Relaxed structures: HgZn7S7Te

One point defect at a time was put into HgZn7S7Te: Zn vacancy (site 1 of 7); Zn vacancy (site 6 of 7). The perfect cell has 32 atoms. Its lattice was held, and the atoms relaxed.

HgZn7S7Te (Pm), relaxed in PBEsol:
{"group": "Pm", "cell": {"a": 6.755, "b": 3.884, "c": 12.762, "beta": 90.07}, "sites": [["Hg", "1b", 0.8435, 0.5, 0.7528], ["S", "1a", 0.3292, 0, 0.4334], ["S", "1a", 0.3305, 0, 0.939], ["S", "1a", 0.6442, 0, 0.6863], ["S", "1a", 0.6593, 0, 0.1819], ["S", "1b", 0.1711, 0.5, 0.1854], ["S", "1b", 0.1923, 0.5, 0.6872], ["S", "1b", 0.8347, 0.5, 0.9509], ["Te", "1b", 0.8362, 0.5, 0.4339], ["Zn", "1a", 0.3323, 0, 0.7566], ["Zn", "1a", 0.3327, 0, 0.2484], ["Zn", "1a", 0.6383, 0, 0.5067], ["Zn", "1a", 0.6605, 0, 0.9999], ["Zn", "1b", 0.1709, 0.5, 0.0023], ["Zn", "1b", 0.1918, 0.5, 0.504], ["Zn", "1b", 0.8324, 0.5, 0.2314]]}

HgZn7S7Te (Pm), relaxed in r2SCAN+D3(BJ):
{"group": "Pm", "cell": {"a": 6.768, "b": 3.888, "c": 12.785, "beta": 90.12}, "sites": [["Hg", "1a", 0.8451, 0, 0.7531], ["S", "1a", 0.1708, 0, 0.1854], ["S", "1a", 0.1933, 0, 0.6867], ["S", "1a", 0.8342, 0, 0.9515], ["S", "1b", 0.3299, 0.5, 0.9388], ["S", "1b", 0.3299, 0.5, 0.4333], ["S", "1b", 0.6439, 0.5, 0.6863], ["S", "1b", 0.6588, 0.5, 0.1819], ["Te", "1a", 0.8361, 0, 0.4339], ["Zn", "1a", 0.1705, 0, 0.0025], ["Zn", "1a", 0.1917, 0, 0.5035], ["Zn", "1a", 0.8321, 0, 0.2315], ["Zn", "1b", 0.3326, 0.5, 0.7565], ["Zn", "1b", 0.3327, 0.5, 0.2484], ["Zn", "1b", 0.6388, 0.5, 0.5069], ["Zn", "1b", 0.6597, 0.5, 0]]}

A neutral Zn vacancy (site 1 of 7) in HgZn7S7Te (Pm), 32-atom cell, spin-polarized, relaxed in r2SCAN:
31
Lattice="0 -7.8215 0 6.8051 -3.9107 -0.0058 -0.011 3.9107 12.8486" pbc="T T T"
Zn 5.622 -7.821 0.007
Zn 2.384 -5.889 0.025
Zn 2.384 -1.932 0.025
S 1.185 -7.821 0.551
S 1.158 -3.911 0.592
S 4.561 -9.734 0.809
S 4.561 -5.909 0.809
Hg 0.971 0 2.978
Zn 4.509 -5.895 3.09
Hg 1.061 -3.911 3.098
Zn 4.509 -1.927 3.09
S 5.503 -7.821 4.036
S 2.378 -5.897 4.023
S 5.462 -3.911 4.003
S 2.378 -1.924 4.023
Zn 2.491 -5.867 6.281
Zn 5.473 -3.911 6.326
Zn 2.491 -1.955 6.281
Zn 5.487 -7.821 6.361
S 4.556 -5.861 7.269
Te 1.111 -3.911 7.322
S 4.556 -1.961 7.269
Te 1.097 0 7.308
Zn 4.568 -5.911 9.717
Zn 4.568 -1.91 9.717
Zn 1.068 -3.911 10.024
Zn 1.127 0 9.984
S 5.619 -7.821 10.466
S 2.315 -5.862 10.508
S 5.627 -3.911 10.474
S 2.315 -1.959 10.508

A neutral Zn vacancy (site 1 of 7) in HgZn7S7Te (Pm), 32-atom cell, spin-polarized, relaxed in PBEsol:
31
Lattice="0 -7.7687 0 6.7546 -3.8843 -0.0039 -0.0073 3.8843 12.7621" pbc="T T T"
Zn 5.565 -7.769 0.014
Zn 2.368 -5.86 0.034
Zn 2.368 -1.909 0.034
S 1.145 -7.769 0.542
S 1.144 -3.884 0.587
S 4.541 -9.698 0.787
S 4.541 -5.839 0.787
Hg 0.993 0 2.961
Zn 4.487 -5.853 3.051
Hg 1.059 -3.884 3.075
Zn 4.487 -1.916 3.051
S 5.466 -7.769 3.999
S 2.366 -5.854 3.989
S 5.433 -3.884 3.969
S 2.366 -1.914 3.989
Zn 2.478 -5.823 6.239
Zn 2.478 -1.946 6.239
Zn 5.451 -7.769 6.311
Zn 5.435 -3.884 6.277
S 4.533 -5.822 7.225
S 4.533 -1.947 7.225
Te 1.104 -3.884 7.285
Te 1.091 0 7.268
Zn 4.535 -5.881 9.654
Zn 4.535 -1.888 9.654
Zn 1.115 0 9.929
Zn 1.035 -3.884 9.963
S 2.293 -5.818 10.441
S 5.578 -3.884 10.406
S 2.293 -1.95 10.441
S 5.558 -7.769 10.453

A neutral Zn vacancy (site 1 of 7) in HgZn7S7Te (Pm), 32-atom cell, spin-polarized, relaxed in r2SCAN+D3(BJ):
31
Lattice="0 -7.7768 0 6.7675 -3.8884 -0.0072 -0.0136 3.8884 12.7854" pbc="T T T"
Zn 5.588 -7.777 0.008
Zn 2.38 -5.856 0.027
Zn 2.38 -1.921 0.027
S 1.167 -7.777 0.534
S 1.154 -3.888 0.584
S 4.554 -9.702 0.793
S 4.554 -5.851 0.793
Hg 0.95 0 2.951
Zn 4.484 -5.859 3.064
Hg 1.053 -3.888 3.079
Zn 4.484 -1.917 3.064
S 5.47 -7.777 4.013
S 2.362 -5.869 3.998
S 5.424 -3.888 3.989
S 2.362 -1.908 3.998
Zn 2.474 -5.833 6.247
Zn 2.474 -1.944 6.247
Zn 5.455 -7.777 6.326
Zn 5.44 -3.888 6.3
S 4.53 -5.829 7.239
S 4.53 -1.947 7.239
Te 1.104 -3.888 7.292
Te 1.089 0 7.277
Zn 4.542 -5.881 9.671
Zn 4.542 -1.896 9.671
Zn 1.117 0 9.941
Zn 1.052 -3.888 9.982
S 5.581 -7.777 10.446
S 5.592 -3.888 10.421
S 2.302 -5.828 10.455
S 2.302 -1.949 10.455

A neutral Zn vacancy (site 6 of 7) in HgZn7S7Te (Pm), 32-atom cell, relaxed in r2SCAN:
31
Lattice="0 -7.8215 0 6.8051 -3.9107 -0.0058 -0.011 3.9107 12.8486" pbc="T T T"
S 1.121 -7.821 0.572
S 1.101 -3.911 0.596
S 4.528 -9.785 0.785
S 4.528 -5.858 0.785
Zn 4.541 -5.861 3.127
Hg 1.085 -3.911 3.101
Zn 4.541 -1.96 3.127
Hg 1.067 0 3.07
S 5.51 -7.821 4.012
S 2.412 -5.882 4.059
S 5.523 -3.911 4.05
S 2.412 -1.94 4.059
Zn 2.456 -5.968 6.339
Zn 2.456 -1.854 6.339
Zn 5.498 -7.821 6.356
Zn 5.57 -3.911 6.402
S 4.571 -5.87 7.276
Te 1.127 -3.911 7.291
S 4.571 -1.952 7.276
Te 1.129 0 7.66
Zn 4.509 -5.837 9.722
Zn 4.509 -1.985 9.722
Zn 1.204 -3.911 9.963
S 5.647 -7.822 10.443
S 2.304 -5.88 10.434
S 2.304 -1.941 10.434
S 5.56 -3.911 10.452
Zn 2.289 -1.933 12.733
Zn 2.289 1.933 12.733
Zn 5.594 -3.911 12.753
Zn 5.608 0 12.786

A neutral Zn vacancy (site 6 of 7) in HgZn7S7Te (Pm), 32-atom cell, relaxed in PBEsol:
31
Lattice="0 -7.7687 0 6.7546 -3.8843 -0.0039 -0.0073 3.8843 12.7621" pbc="T T T"
S 1.113 -7.769 0.557
S 1.09 -3.884 0.604
S 4.49 -9.718 0.773
S 4.49 -5.819 0.773
Hg 1.066 0 3.039
Zn 4.509 -5.82 3.104
Hg 1.085 -3.884 3.098
Zn 4.509 -1.949 3.104
S 5.472 -7.769 3.982
S 2.391 -5.848 4.035
S 5.491 -3.884 4.023
S 2.391 -1.92 4.035
Zn 5.46 -7.769 6.312
Zn 2.431 -5.952 6.309
Zn 2.431 -1.816 6.309
Zn 5.546 -3.884 6.363
S 4.545 -5.829 7.232
Te 1.125 -3.884 7.243
S 4.545 -1.939 7.232
Te 1.124 0 7.695
Zn 4.478 -5.793 9.656
Zn 4.478 -1.976 9.656
Zn 1.196 -3.884 9.894
S 2.276 -5.86 10.343
S 2.276 -1.908 10.343
S 5.606 -7.769 10.366
S 5.546 -3.884 10.369
Zn 2.27 -1.914 12.639
Zn 2.27 1.914 12.639
Zn 5.555 -3.884 12.664
Zn 5.566 0 12.698

A neutral Zn vacancy (site 6 of 7) in HgZn7S7Te (Pm), 32-atom cell, relaxed in r2SCAN+D3(BJ):
31
Lattice="0 -7.7768 0 6.7675 -3.8884 -0.0072 -0.0136 3.8884 12.7854" pbc="T T T"
S 1.116 -7.777 0.557
S 1.092 -3.888 0.595
S 4.5 -9.729 0.779
S 4.5 -5.825 0.779
Hg 1.06 0 3.042
Zn 4.517 -5.826 3.11
Hg 1.079 -3.888 3.09
Zn 4.517 -1.951 3.11
S 5.479 -7.777 3.992
S 2.398 -5.852 4.042
S 5.496 -3.888 4.034
S 2.398 -1.925 4.042
Zn 5.467 -7.777 6.324
Zn 2.437 -5.945 6.313
Zn 2.437 -1.832 6.313
Zn 5.543 -3.888 6.374
S 4.547 -5.836 7.243
S 4.547 -1.941 7.243
Te 1.122 -3.888 7.255
Te 1.121 0 7.656
Zn 4.483 -5.8 9.673
Zn 4.483 -1.976 9.673
Zn 1.193 -3.888 9.915
S 5.612 -7.777 10.386
S 2.281 -5.861 10.37
S 5.545 -3.888 10.394
S 2.281 -1.916 10.37
Zn 5.559 -3.888 12.687
Zn 2.272 -1.916 12.664
Zn 5.572 0 12.719
Zn 2.272 1.916 12.664
